Relaxed structures: Ga2AsSb

Films of Ga2AsSb with (11-20) faces were cut to different thicknesses. Each has the bulk's composition, and bare surfaces. Indices refer to the conventional cell of the ordered crystal (R3m). On the cubic axes of the simpler crystal in which As and Sb aren't told apart, (11-20) is of the type {110}. The in-plane lattice was held at the bulk's, and all atoms relaxed.

The (11-20) surface of Ga2AsSb (R3m), 6.2 Å film, relaxed in PBEsol (GPAW):
12
Lattice="7.2403 -0.0002 0 -2.4095 6.8217 0 0 0 17.1663" pbc="T T F"
Sb 3.586 2.616 6.146
As -1.229 5.959 6.349
Ga 3.364 0.103 6.864
Ga 5.915 3.574 6.968
As 0.188 2.42 8.583
Ga 2.592 3.177 8.583
Sb 2.61 5.839 8.583
Ga -2.093 6.695 8.583
Ga 5.915 3.574 10.198
Ga 3.364 0.103 10.303
As -1.229 5.959 10.817
Sb 3.586 2.616 11.02
